Relaxed structures: InAl3N2As2

Shear strain was applied to InAl3N2As2 between [1-100] and [11-20]. The strain is the decrease of the right angle between them, in hundredths of a radian. Indices refer to the conventional cell of the ordered crystal (P3m1). Only the atoms relaxed in the strained cells.

InAl3N2As2 (P3m1), relaxed in r2SCAN (our DFT code):
{"group": "P3m1", "cell": {"a": 3.662, "c": 12.074}, "sites": [["Al", "1b", "1/3", "2/3", 0.5033], ["Al", "1c", "2/3", "1/3", 0.2177], ["Al", "1c", "2/3", "1/3", 0.7901], ["As", "1b", "1/3", "2/3", 0.7045], ["As", "1c", "2/3", "1/3", 0.4197], ["In", "1b", "1/3", "2/3", 0.9993], ["N", "1b", "1/3", "2/3", 0.1798], ["N", "1c", "2/3", "1/3", 0.9457]]}

InAl3N2As2 (P3m1), relaxed in SOGGA (VASP):
{"group": "P3m1", "cell": {"a": 3.634, "c": 12.138}, "sites": [["Al", "1b", "1/3", "2/3", 0.5041], ["Al", "1c", "2/3", "1/3", 0.2148], ["Al", "1c", "2/3", "1/3", 0.7929], ["As", "1b", "1/3", "2/3", 0.7038], ["As", "1c", "2/3", "1/3", 0.4169], ["In", "1b", "1/3", "2/3", 0.0003], ["N", "1b", "1/3", "2/3", 0.1796], ["N", "1c", "2/3", "1/3", 0.9475]]}

InAl3N2As2 (P3m1), relaxed in HSE06 (our DFT code):
{"group": "P3m1", "cell": {"a": 3.659, "c": 12.057}, "sites": [["Al", "1b", "1/3", "2/3", 0.5032], ["Al", "1c", "2/3", "1/3", 0.217], ["Al", "1c", "2/3", "1/3", 0.7909], ["As", "1b", "1/3", "2/3", 0.7049], ["As", "1c", "2/3", "1/3", 0.4193], ["In", "1b", "1/3", "2/3", 0.9991], ["N", "1b", "1/3", "2/3", 0.1789], ["N", "1c", "2/3", "1/3", 0.9467]]}

InAl3N2As2 (P3m1), relaxed in HSE12s (our DFT code):
{"group": "P3m1", "cell": {"a": 3.649, "c": 12.029}, "sites": [["Al", "1b", "1/3", "2/3", 0.5032], ["Al", "1c", "2/3", "1/3", 0.2167], ["Al", "1c", "2/3", "1/3", 0.7915], ["As", "1b", "1/3", "2/3", 0.7052], ["As", "1c", "2/3", "1/3", 0.4192], ["In", "1b", "1/3", "2/3", 0.9989], ["N", "1b", "1/3", "2/3", 0.1784], ["N", "1c", "2/3", "1/3", 0.9469]]}

InAl3N2As2 (P3m1), relaxed in LDA (CP2K):
{"group": "P3m1", "cell": {"a": 3.621, "c": 12.039}, "sites": [["Al", "1b", "1/3", "2/3", 0.5038], ["Al", "1c", "2/3", "1/3", 0.2169], ["Al", "1c", "2/3", "1/3", 0.7909], ["As", "1b", "1/3", "2/3", 0.704], ["As", "1c", "2/3", "1/3", 0.4191], ["In", "1b", "1/3", "2/3", 0.9998], ["N", "1b", "1/3", "2/3", 0.18], ["N", "1c", "2/3", "1/3", 0.9456]]}

InAl3N2As2 (P3m1), +1.2% shear strain between [1-100] and [11-20], relaxed in r2SCAN (our DFT code):
8
Lattice="3.1829 1.8504 0 -3.161 1.8123 0 0 0 12.0724" pbc="T T T"
N -1.045 1.827 2.171
Al 1.067 1.819 2.628
As 1.068 1.849 5.067
Al -1.047 1.824 6.076
As -1.046 1.819 8.505
Al 1.069 1.844 9.539
N 1.069 1.846 11.416
In -1.046 1.823 12.063

InAl3N2As2 (P3m1), +1.2% shear strain between [1-100] and [11-20], relaxed in SOGGA (VASP):
8
Lattice="3.1583 1.836 0 -3.1364 1.7982 0 0 0 12.1373" pbc="T T T"
In -1.038 1.806 0.003
N -1.037 1.807 2.18
Al 1.059 1.809 2.607
As 1.059 1.841 5.06
Al -1.039 1.815 6.119
As -1.038 1.802 8.542
Al 1.06 1.828 9.624
N 1.06 1.829 11.501

InAl3N2As2 (P3m1), +1.2% shear strain between [1-100] and [11-20], relaxed in HSE06 (our DFT code):
8
Lattice="3.1795 1.8483 0 -3.1575 1.8103 0 0 0 12.057" pbc="T T T"
N -1.044 1.824 2.157
Al 1.065 1.816 2.617
As 1.067 1.848 5.056
Al -1.046 1.822 6.067
As -1.045 1.817 8.499
Al 1.067 1.842 9.536
N 1.067 1.843 11.414
In -1.045 1.821 12.046

InAl3N2As2 (P3m1), +1.2% shear strain between [1-100] and [11-20], relaxed in HSE12s (our DFT code):
8
Lattice="3.1711 1.8435 0 -3.1492 1.8055 0 0 0 12.0289" pbc="T T T"
N -1.041 1.82 2.146
Al 1.062 1.811 2.607
As 1.064 1.843 5.042
Al -1.043 1.817 6.053
As -1.042 1.812 8.483
Al 1.065 1.837 9.52
N 1.065 1.839 11.39
In -1.042 1.816 12.016

InAl3N2As2 (P3m1), +2.4% shear strain between [1-100] and [11-20], relaxed in r2SCAN (our DFT code):
8
Lattice="3.1939 1.8694 0 -3.15 1.7933 0 0 0 12.0724" pbc="T T T"
N -1.03 1.822 2.17
Al 1.073 1.805 2.629
As 1.077 1.868 5.067
Al -1.037 1.818 6.076
As -1.034 1.806 8.504
Al 1.08 1.857 9.539
N 1.08 1.86 11.416
In -1.034 1.814 12.063

InAl3N2As2 (P3m1), +2.4% shear strain between [1-100] and [11-20], relaxed in PBEsol (our DFT code):
8
Lattice="3.178 1.86 0 -3.1342 1.7843 0 0 0 12.133" pbc="T T T"
In -1.029 1.802 0.002
N -1.027 1.807 2.18
Al 1.07 1.805 2.618
As 1.072 1.864 5.069
Al -1.031 1.812 6.113
As -1.029 1.794 8.54
Al 1.075 1.846 9.609
N 1.075 1.848 11.488

InAl3N2As2 (P3m1), +2.4% shear strain between [1-100] and [11-20], relaxed in SOGGA (VASP):
8
Lattice="3.1692 1.8549 0 -3.1255 1.7794 0 0 0 12.1373" pbc="T T T"
In -1.027 1.795 0.004
N -1.024 1.798 2.18
Al 1.068 1.801 2.607
As 1.069 1.865 5.06
Al -1.029 1.812 6.119
As -1.026 1.787 8.542
Al 1.072 1.839 9.624
N 1.072 1.841 11.501

InAl3N2As2 (P3m1), +2.4% shear strain between [1-100] and [11-20], relaxed in HSE06 (our DFT code):
8
Lattice="3.1904 1.8673 0 -3.1465 1.7913 0 0 0 12.057" pbc="T T T"
N -1.029 1.82 2.157
Al 1.071 1.802 2.617
As 1.076 1.867 5.055
Al -1.036 1.817 6.067
As -1.033 1.804 8.499
Al 1.079 1.854 9.537
N 1.079 1.857 11.414
In -1.033 1.812 12.046

InAl3N2As2 (P3m1), +2.4% shear strain between [1-100] and [11-20], relaxed in HSE12s (our DFT code):
8
Lattice="3.182 1.8624 0 -3.1382 1.7866 0 0 0 12.0289" pbc="T T T"
N -1.026 1.817 2.145
Al 1.068 1.796 2.607
As 1.074 1.862 5.042
Al -1.033 1.812 6.054
As -1.03 1.8 8.483
Al 1.076 1.85 9.521
N 1.076 1.852 11.39
In -1.03 1.808 12.016

InAl3N2As2 (P3m1), +3.6% shear strain between [1-100] and [11-20], relaxed in r2SCAN (our DFT code):
8
Lattice="3.2049 1.8884 0 -3.139 1.7742 0 0 0 12.0724" pbc="T T T"
N -1.012 1.821 2.17
Al 1.074 1.789 2.63
As 1.087 1.886 5.067
Al -1.027 1.812 6.075
As -1.022 1.794 8.504
Al 1.093 1.869 9.539
N 1.093 1.874 11.416
In -1.021 1.806 12.063

InAl3N2As2 (P3m1), +3.6% shear strain between [1-100] and [11-20], relaxed in PBEsol (our DFT code):
8
Lattice="3.1889 1.879 0 -3.1233 1.7654 0 0 0 12.133" pbc="T T T"
In -1.017 1.792 0.002
N -1.012 1.8 2.18
Al 1.076 1.795 2.618
As 1.081 1.885 5.069
Al -1.022 1.807 6.113
As -1.017 1.78 8.54
Al 1.086 1.858 9.61
N 1.086 1.861 11.488

InAl3N2As2 (P3m1), +3.6% shear strain between [1-100] and [11-20], relaxed in SOGGA (VASP):
8
Lattice="3.1801 1.8738 0 -3.1146 1.7605 0 0 0 12.1373" pbc="T T T"
In -1.015 1.784 0.004
N -1.01 1.789 2.18
Al 1.075 1.792 2.607
As 1.078 1.887 5.059
Al -1.02 1.808 6.118
As -1.014 1.772 8.542
Al 1.084 1.85 9.625
N 1.083 1.854 11.501

InAl3N2As2 (P3m1), +3.6% shear strain between [1-100] and [11-20], relaxed in HSE06 (our DFT code):
8
Lattice="3.2014 1.8864 0 -3.1356 1.7723 0 0 0 12.057" pbc="T T T"
N -1.011 1.818 2.156
Al 1.073 1.786 2.617
As 1.085 1.886 5.055
Al -1.026 1.812 6.068
As -1.021 1.791 8.498
Al 1.091 1.866 9.538
N 1.092 1.871 11.414
In -1.02 1.804 12.046

InAl3N2As2 (P3m1), +3.6% shear strain between [1-100] and [11-20], relaxed in HSE12s (our DFT code):
8
Lattice="3.193 1.8814 0 -3.1273 1.7676 0 0 0 12.0289" pbc="T T T"
N -1.007 1.816 2.145
Al 1.068 1.778 2.608
As 1.082 1.88 5.042
Al -1.024 1.807 6.054
As -1.018 1.787 8.482
Al 1.089 1.862 9.522
N 1.089 1.867 11.39
In -1.017 1.8 12.016

InAl3N2As2 (P3m1), +3.6% shear strain between [1-100] and [11-20], relaxed in LDA (CP2K):
8
Lattice="3.1686 1.867 0 -3.1034 1.7541 0 0 0 12.0386" pbc="T T T"
N -1.006 1.788 2.167
Al 1.069 1.784 2.612
As 1.075 1.869 5.044
Al -1.015 1.793 6.064
As -1.011 1.77 8.475
Al 1.079 1.847 9.522
N 1.079 1.85 11.384
In -1.011 1.782 12.036
